Relaxed structures: Hf5Zn4Al

In Hf5Zn4Al, every Zn atom was replaced by Cd, In or Hg. Each began in the structure of Hf5Zn4Al, and the atoms and the lattice relaxed within its symmetry.

Hf5Zn4Al (P4/mmm), relaxed in PBEsol (GPAW):
{"group": "P4/mmm", "cell": {"a": 3.197, "c": 17.149}, "sites": [["Al", "1d", 0.5, 0.5, 0.5], ["Hf", "1a", 0, 0, 0], ["Hf", "2g", 0, 0, 0.1957], ["Hf", "2g", 0, 0, 0.3936], ["Zn", "2h", 0.5, 0.5, 0.0973], ["Zn", "2h", 0.5, 0.5, 0.2926]]}

Hf5Zn4Al (P4/mmm), relaxed in PBEsol+SOC (our DFT code):
{"group": "P4/mmm", "cell": {"a": 3.194, "c": 17.106}, "sites": [["Al", "1d", 0.5, 0.5, 0.5], ["Hf", "1a", 0, 0, 0], ["Hf", "2g", 0, 0, 0.1957], ["Hf", "2g", 0, 0, 0.3937], ["Zn", "2h", 0.5, 0.5, 0.0974], ["Zn", "2h", 0.5, 0.5, 0.2928]]}

Hf5Zn4Al (P4/mmm), relaxed in MS-B86bl (VASP):
{"group": "P4/mmm", "cell": {"a": 3.229, "c": 17.085}, "sites": [["Al", "1d", 0.5, 0.5, 0.5], ["Hf", "1a", 0, 0, 0], ["Hf", "2g", 0, 0, 0.1958], ["Hf", "2g", 0, 0, 0.3939], ["Zn", "2h", 0.5, 0.5, 0.0972], ["Zn", "2h", 0.5, 0.5, 0.2927]]}

Hf5Zn4Al (P4/mmm), relaxed in r2SCAN+SOC (our DFT code):
{"group": "P4/mmm", "cell": {"a": 3.246, "c": 16.888}, "sites": [["Al", "1d", 0.5, 0.5, 0.5], ["Hf", "1a", 0, 0, 0], ["Hf", "2g", 0, 0, 0.1967], ["Hf", "2g", 0, 0, 0.3948], ["Zn", "2h", 0.5, 0.5, 0.098], ["Zn", "2h", 0.5, 0.5, 0.2933]]}

Hf5Zn4Al (P4/mmm), relaxed in HSE06 (our DFT code):
{"group": "P4/mmm", "cell": {"a": 3.276, "c": 16.906}, "sites": [["Al", "1d", 0.5, 0.5, 0.5], ["Hf", "1a", 0, 0, 0], ["Hf", "2g", 0, 0, 0.1976], ["Hf", "2g", 0, 0, 0.3961], ["Zn", "2h", 0.5, 0.5, 0.0985], ["Zn", "2h", 0.5, 0.5, 0.2942]]}

Hf5Zn4Al (P4/mmm), relaxed in HSE12s+SOC (our DFT code):
{"group": "P4/mmm", "cell": {"a": 3.289, "c": 16.86}, "sites": [["Al", "1d", 0.5, 0.5, 0.5], ["Hf", "1a", 0, 0, 0], ["Hf", "2g", 0, 0, 0.198], ["Hf", "2g", 0, 0, 0.3967], ["Zn", "2h", 0.5, 0.5, 0.0987], ["Zn", "2h", 0.5, 0.5, 0.2949]]}

Hf5Cd4Al (P4/mmm), relaxed in PBEsol (GPAW):
{"group": "P4/mmm", "cell": {"a": 3.014, "c": 21.711}, "sites": [["Al", "1d", 0.5, 0.5, 0.5], ["Cd", "2h", 0.5, 0.5, 0.1016], ["Cd", "2h", 0.5, 0.5, 0.3048], ["Hf", "1a", 0, 0, 0], ["Hf", "2g", 0, 0, 0.2034], ["Hf", "2g", 0, 0, 0.4086]]}

Hf5Cd4Al (P4/mmm), relaxed in PBEsol+SOC (our DFT code):
{"group": "P4/mmm", "cell": {"a": 3.007, "c": 21.786}, "sites": [["Al", "1d", 0.5, 0.5, 0.5], ["Cd", "2h", 0.5, 0.5, 0.1017], ["Cd", "2h", 0.5, 0.5, 0.3051], ["Hf", "1a", 0, 0, 0], ["Hf", "2g", 0, 0, 0.2036], ["Hf", "2g", 0, 0, 0.4091]]}

Hf5Cd4Al (P4/mmm), relaxed in r2SCAN+SOC (our DFT code):
{"group": "P4/mmm", "cell": {"a": 3.032, "c": 22.033}, "sites": [["Al", "1d", 0.5, 0.5, 0.5], ["Cd", "2h", 0.5, 0.5, 0.1019], ["Cd", "2h", 0.5, 0.5, 0.3056], ["Hf", "1a", 0, 0, 0], ["Hf", "2g", 0, 0, 0.2042], ["Hf", "2g", 0, 0, 0.41]]}

Hf5Cd4Al (P4/mmm), relaxed in HSE06 (our DFT code):
{"group": "P4/mmm", "cell": {"a": 3.044, "c": 22.269}, "sites": [["Al", "1d", 0.5, 0.5, 0.5], ["Cd", "2h", 0.5, 0.5, 0.1022], ["Cd", "2h", 0.5, 0.5, 0.306], ["Hf", "1a", 0, 0, 0], ["Hf", "2g", 0, 0, 0.2049], ["Hf", "2g", 0, 0, 0.4109]]}

Hf5Cd4Al (P4/mmm), relaxed in HSE12s+SOC (our DFT code):
{"group": "P4/mmm", "cell": {"a": 3.053, "c": 22.248}, "sites": [["Al", "1d", 0.5, 0.5, 0.5], ["Cd", "2h", 0.5, 0.5, 0.1021], ["Cd", "2h", 0.5, 0.5, 0.306], ["Hf", "1a", 0, 0, 0], ["Hf", "2g", 0, 0, 0.2049], ["Hf", "2g", 0, 0, 0.4111]]}

Hf5In4Al (P4/mmm), relaxed in PBEsol (GPAW):
{"group": "P4/mmm", "cell": {"a": 3.055, "c": 21.707}, "sites": [["Al", "1d", 0.5, 0.5, 0.5], ["Hf", "1a", 0, 0, 0], ["Hf", "2g", 0, 0, 0.2027], ["Hf", "2g", 0, 0, 0.4095], ["In", "2h", 0.5, 0.5, 0.1015], ["In", "2h", 0.5, 0.5, 0.3053]]}

Hf5In4Al (P4/mmm), relaxed in PBEsol+SOC (our DFT code):
{"group": "P4/mmm", "cell": {"a": 3.052, "c": 21.73}, "sites": [["Al", "1d", 0.5, 0.5, 0.5], ["Hf", "1a", 0, 0, 0], ["Hf", "2g", 0, 0, 0.2028], ["Hf", "2g", 0, 0, 0.4099], ["In", "2h", 0.5, 0.5, 0.1016], ["In", "2h", 0.5, 0.5, 0.3055]]}

Hf5In4Al (P4/mmm), relaxed in r2SCAN+SOC (our DFT code):
{"group": "P4/mmm", "cell": {"a": 3.073, "c": 21.967}, "sites": [["Al", "1d", 0.5, 0.5, 0.5], ["Hf", "1a", 0, 0, 0], ["Hf", "2g", 0, 0, 0.2029], ["Hf", "2g", 0, 0, 0.4103], ["In", "2h", 0.5, 0.5, 0.1017], ["In", "2h", 0.5, 0.5, 0.3058]]}

Hf5In4Al (P4/mmm), relaxed in HSE06 (our DFT code):
{"group": "P4/mmm", "cell": {"a": 3.08, "c": 22.069}, "sites": [["Al", "1d", 0.5, 0.5, 0.5], ["Hf", "1a", 0, 0, 0], ["Hf", "2g", 0, 0, 0.2027], ["Hf", "2g", 0, 0, 0.4101], ["In", "2h", 0.5, 0.5, 0.1016], ["In", "2h", 0.5, 0.5, 0.3055]]}

Hf5In4Al (P4/mmm), relaxed in HSE12s+SOC (our DFT code):
{"group": "P4/mmm", "cell": {"a": 3.084, "c": 22.064}, "sites": [["Al", "1d", 0.5, 0.5, 0.5], ["Hf", "1a", 0, 0, 0], ["Hf", "2g", 0, 0, 0.2029], ["Hf", "2g", 0, 0, 0.4103], ["In", "2h", 0.5, 0.5, 0.1017], ["In", "2h", 0.5, 0.5, 0.3056]]}

Hf5Hg4Al (P4/mmm), relaxed in PBEsol (GPAW):
{"group": "P4/mmm", "cell": {"a": 3.057, "c": 21.168}, "sites": [["Al", "1d", 0.5, 0.5, 0.5], ["Hf", "1a", 0, 0, 0], ["Hf", "2g", 0, 0, 0.203], ["Hf", "2g", 0, 0, 0.4074], ["Hg", "2h", 0.5, 0.5, 0.1013], ["Hg", "2h", 0.5, 0.5, 0.3035]]}

Hf5Hg4Al (P4/mmm), relaxed in LDA (VASP):
{"group": "P4/mmm", "cell": {"a": 3.014, "c": 21.057}, "sites": [["Al", "1d", 0.5, 0.5, 0.5], ["Hf", "1a", 0, 0, 0], ["Hf", "2g", 0, 0, 0.2029], ["Hf", "2g", 0, 0, 0.4073], ["Hg", "2h", 0.5, 0.5, 0.1013], ["Hg", "2h", 0.5, 0.5, 0.3035]]}

Hf5Hg4Al (P4/mmm), relaxed in PBEsol+SOC (our DFT code):
{"group": "P4/mmm", "cell": {"a": 3.049, "c": 20.978}, "sites": [["Al", "1d", 0.5, 0.5, 0.5], ["Hf", "1a", 0, 0, 0], ["Hf", "2g", 0, 0, 0.2026], ["Hf", "2g", 0, 0, 0.4066], ["Hg", "2h", 0.5, 0.5, 0.1011], ["Hg", "2h", 0.5, 0.5, 0.3029]]}

Hf5Hg4Al (P4/mmm), relaxed in MS-B86bl (VASP):
{"group": "P4/mmm", "cell": {"a": 3.072, "c": 21.163}, "sites": [["Al", "1d", 0.5, 0.5, 0.5], ["Hf", "1a", 0, 0, 0], ["Hf", "2g", 0, 0, 0.2026], ["Hf", "2g", 0, 0, 0.4067], ["Hg", "2h", 0.5, 0.5, 0.101], ["Hg", "2h", 0.5, 0.5, 0.3028]]}

Hf5Hg4Al (P4/mmm), relaxed in r2SCAN+SOC (our DFT code):
{"group": "P4/mmm", "cell": {"a": 3.07, "c": 21.189}, "sites": [["Al", "1d", 0.5, 0.5, 0.5], ["Hf", "1a", 0, 0, 0], ["Hf", "2g", 0, 0, 0.2028], ["Hf", "2g", 0, 0, 0.4072], ["Hg", "2h", 0.5, 0.5, 0.1011], ["Hg", "2h", 0.5, 0.5, 0.303]]}

Hf5Hg4Al (P4/mmm), relaxed in HSE06 (our DFT code):
{"group": "P4/mmm", "cell": {"a": 3.092, "c": 21.274}, "sites": [["Al", "1d", 0.5, 0.5, 0.5], ["Hf", "1a", 0, 0, 0], ["Hf", "2g", 0, 0, 0.2031], ["Hf", "2g", 0, 0, 0.4078], ["Hg", "2h", 0.5, 0.5, 0.1011], ["Hg", "2h", 0.5, 0.5, 0.3031]]}

Hf5Hg4Al (P4/mmm), relaxed in HSE12s+SOC (our DFT code):
{"group": "P4/mmm", "cell": {"a": 3.097, "c": 21.129}, "sites": [["Al", "1d", 0.5, 0.5, 0.5], ["Hf", "1a", 0, 0, 0], ["Hf", "2g", 0, 0, 0.2028], ["Hf", "2g", 0, 0, 0.4072], ["Hg", "2h", 0.5, 0.5, 0.101], ["Hg", "2h", 0.5, 0.5, 0.3027]]}

Hf5Hg4Al (P4/mmm), held on the lattice of Hf5Zn4Al, relaxed in r2SCAN (our DFT code):
{"group": "P4/mmm", "cell": {"a": 3.242, "c": 16.968}, "sites": [["Al", "1d", 0.5, 0.5, 0.5], ["Hf", "1a", 0, 0, 0], ["Hf", "2g", 0, 0, 0.2043], ["Hf", "2g", 0, 0, 0.4072], ["Hg", "2h", 0.5, 0.5, 0.1018], ["Hg", "2h", 0.5, 0.5, 0.3044]]}

Hf5Hg4Al (P4/mmm), held on the lattice of Hf5Zn4Al, relaxed in PBEsol (GPAW):
{"group": "P4/mmm", "cell": {"a": 3.198, "c": 17.145}, "sites": [["Al", "1d", 0.5, 0.5, 0.5], ["Hf", "1a", 0, 0, 0], ["Hf", "2g", 0, 0, 0.204], ["Hf", "2g", 0, 0, 0.4067], ["Hg", "2h", 0.5, 0.5, 0.1016], ["Hg", "2h", 0.5, 0.5, 0.3039]]}

Hf5Hg4Al (P4/mmm), held on the lattice of Hf5Zn4Al, relaxed in PBEsol+SOC (our DFT code):
{"group": "P4/mmm", "cell": {"a": 3.196, "c": 17.083}, "sites": [["Al", "1d", 0.5, 0.5, 0.5], ["Hf", "1a", 0, 0, 0], ["Hf", "2g", 0, 0, 0.204], ["Hf", "2g", 0, 0, 0.4065], ["Hg", "2h", 0.5, 0.5, 0.1016], ["Hg", "2h", 0.5, 0.5, 0.3038]]}

Hf5Hg4Al (P4/mmm), held on the lattice of Hf5Zn4Al, relaxed in r2SCAN+SOC (our DFT code):
{"group": "P4/mmm", "cell": {"a": 3.246, "c": 16.888}, "sites": [["Al", "1d", 0.5, 0.5, 0.5], ["Hf", "1a", 0, 0, 0], ["Hf", "2g", 0, 0, 0.2044], ["Hf", "2g", 0, 0, 0.407], ["Hg", "2h", 0.5, 0.5, 0.1018], ["Hg", "2h", 0.5, 0.5, 0.3045]]}

Hf5Hg4Al (P4/mmm), held on the lattice of Hf5Zn4Al, relaxed in HSE06 (our DFT code):
{"group": "P4/mmm", "cell": {"a": 3.276, "c": 16.904}, "sites": [["Al", "1d", 0.5, 0.5, 0.5], ["Hf", "1a", 0, 0, 0], ["Hf", "2g", 0, 0, 0.2041], ["Hf", "2g", 0, 0, 0.4068], ["Hg", "2h", 0.5, 0.5, 0.1016], ["Hg", "2h", 0.5, 0.5, 0.3038]]}

Hf5Hg4Al (P4/mmm), held on the lattice of Hf5Zn4Al, relaxed in HSE12s+SOC (our DFT code):
{"group": "P4/mmm", "cell": {"a": 3.289, "c": 16.858}, "sites": [["Al", "1d", 0.5, 0.5, 0.5], ["Hf", "1a", 0, 0, 0], ["Hf", "2g", 0, 0, 0.2041], ["Hf", "2g", 0, 0, 0.4067], ["Hg", "2h", 0.5, 0.5, 0.1016], ["Hg", "2h", 0.5, 0.5, 0.3038]]}
